ZnMnO2 (P4mm)

This crystal was derived from CdSnO2 (P4mm; itself made from SnO by substitution) by replacing Cd by Zn, then replacing Sn by Mn.

Method
We optimised the atoms and lattice with plane-wave rev-vdW-DF2 in VASP, keeping the symmetry.

Computing times, on virtual CPUs of a shared server
Method | k-points | One run
rev-vdW-DF2 (VASP) | 9×9×8 | 91 s on 1 CPU
One run is the wall time to compute the 4-atom cell from scratch, at fixed geometry with those k-points, plus any analysis of its bands, orbitals and charges, which differs between methods.

The cell's proportions changed by 40% as it relaxed. A machine-learned potential finds that this structure, once disturbed, distorts and gains at least 298 meV per atom. The density of states is a broadened average over interpolated bands, and can be 20% or more from the value at the Fermi level itself. rev-vdW-DF2 often misses the gap of magnetic compounds like this one. The formation energy's elemental references include antiferromagnetic fcc Mn. The Fermi velocity is from interpolated bands, which at times puts it 10 to 20% too low. Bulk ZnMnO2 was computed with parallel spins. At its relaxed geometry under rev-vdW-DF2, the lower of two antiparallel starts ends within 15 meV per magnetic atom, so the true order is left open.

Structure
The crystal is tetragonal (P4mm). Its primitive cell in extended XYZ format, in Å:
4
Lattice="3.876 0 0 0 3.876 0 0 0 3.163" pbc="T T T"
O 1.938 0 0.152
O 0 1.938 0.152
Zn 1.938 1.938 2.53
Mn 0 0 0.33

Properties
Formation energy (eV/atom): rev-vdW-DF2 gives −1.211
Spin moment per atom (μB): rev-vdW-DF2 gives 0.94
Volume per atom (Å³): rev-vdW-DF2 gives 11.88
Density of states at E_F (states/eV per atom): rev-vdW-DF2 gives 0.25
Mean Fermi velocity (10⁵ m/s): rev-vdW-DF2 gives 4.7

It has no band gap in rev-vdW-DF2, and the states at the Fermi level are mainly Mn d.